Relaxed structures: K2VBr6

The outermost plane of K on both faces of a (111) film of K2VBr6 was replaced by Rb, Ag or Cs. The film has 18 atoms in its cell. They relaxed, at the in-plane lattice that an earlier step gave it.

A (111) film of K2VBr6, about 12 Å thick (on the ordered crystal's own axes), spin-polarized, relaxed in PBEsol:
18
Lattice="7.1851 0 0 -3.5926 6.2225 0 0 0 21.7937" pbc="T T F"
Br -1.749 3.139 6.515
Br 1.749 3.139 6.515
Br 0 6.168 6.515
K 0 0 6.832
V 0 4.148 7.896
K 3.593 2.074 9.414
Br 0 2.156 9.372
Br -1.726 5.145 9.372
Br 1.726 5.145 9.372
Br 1.867 1.078 12.422
Br 5.318 1.078 12.422
K 0 4.148 12.38
Br 3.593 4.067 12.422
V 3.593 2.074 13.898
K 0 0 14.962
Br 3.593 0.055 15.278
Br 1.844 3.084 15.278
Br 5.341 3.084 15.278

A (111) film of K2VBr6, about 12 Å thick (on the ordered crystal's own axes), with Rb for the outermost K, spin-polarized, relaxed in PBEsol:
18
Lattice="7.1851 0 0 -3.5926 6.2225 0 0 0 21.764" pbc="T T F"
Br -1.746 3.14 6.508
Br 1.746 3.14 6.508
Br 0 6.164 6.508
Rb 0 0 6.646
V 0 4.148 7.913
K 3.593 2.074 9.378
Br 0 2.154 9.367
Br -1.727 5.146 9.367
Br 1.727 5.146 9.367
Br 1.865 1.077 12.397
Br 5.32 1.077 12.397
K 0 4.148 12.386
Br 3.593 4.069 12.397
V 3.593 2.074 13.851
Rb 0 0 15.118
Br 3.593 0.058 15.256
Br 1.847 3.082 15.256
Br 5.338 3.082 15.256

A (111) film of K2VBr6, about 12 Å thick (on the ordered crystal's own axes), with Ag for the outermost K, spin-polarized, relaxed in PBEsol:
18
Lattice="7.1851 0 0 -3.5926 6.2225 0 0 0 21.764" pbc="T T F"
Br -1.769 3.127 6.424
Br 1.769 3.127 6.424
Br 0 6.191 6.424
V 0 4.148 7.611
Ag 0 0 8.007
K 3.593 2.074 9.229
Br 0 2.238 9.315
Br -1.655 5.104 9.315
Br 1.655 5.104 9.315
Br 1.938 1.119 12.449
Br 5.247 1.119 12.449
Br 3.593 3.985 12.449
K 0 4.148 12.535
Ag 0 0 13.757
V 3.593 2.074 14.153
Br 3.593 0.031 15.34
Br 1.823 3.096 15.34
Br 5.362 3.096 15.34

A (111) film of K2VBr6, about 12 Å thick (on the ordered crystal's own axes), with Cs for the outermost K, spin-polarized, relaxed in PBEsol:
18
Lattice="7.1851 0 0 -3.5926 6.2225 0 0 0 21.764" pbc="T T F"
Cs 0 0 6.456
Br -1.744 3.142 6.519
Br 1.744 3.142 6.519
Br 0 6.162 6.519
V 0 4.148 7.94
K 3.593 2.074 9.367
Br 0 2.152 9.376
Br -1.729 5.147 9.376
Br 1.729 5.147 9.376
Br 1.863 1.076 12.388
Br 5.322 1.076 12.388
K 0 4.148 12.397
Br 3.593 4.071 12.388
V 3.593 2.074 13.824
Br 3.593 0.061 15.245
Br 1.849 3.081 15.245
Br 5.336 3.081 15.245
Cs 0 0 15.308
